Relaxed structures: Hf2GeSiTe2

In Hf2GeSiTe2, every Te atom was replaced by S or Se. Each began in the structure of Hf2GeSiTe2, and the atoms and the lattice relaxed within its symmetry.

Hf2GeSiS2 (P-4m2), relaxed in PBEsol:
{"group": "P-4m2", "cell": {"a": 3.538, "c": 7.922}, "sites": [["Ge", "1a", 0, 0, 0], ["Hf", "2g", 0, 0.5, 0.7275], ["S", "2g", 0, 0.5, 0.3813], ["Si", "1b", 0.5, 0.5, 0]]}

Hf2GeSiSe2 (P-4m2), held on the lattice of Hf2GeSiTe2, relaxed in PBEsol (doubtful):
{"group": "P-4m2", "cell": {"a": 3.692, "c": 9.285}, "sites": [["Ge", "1a", 0, 0, 0], ["Hf", "2g", 0, 0.5, 0.7708], ["Se", "2g", 0, 0.5, 0.3445], ["Si", "1b", 0.5, 0.5, 0]]}
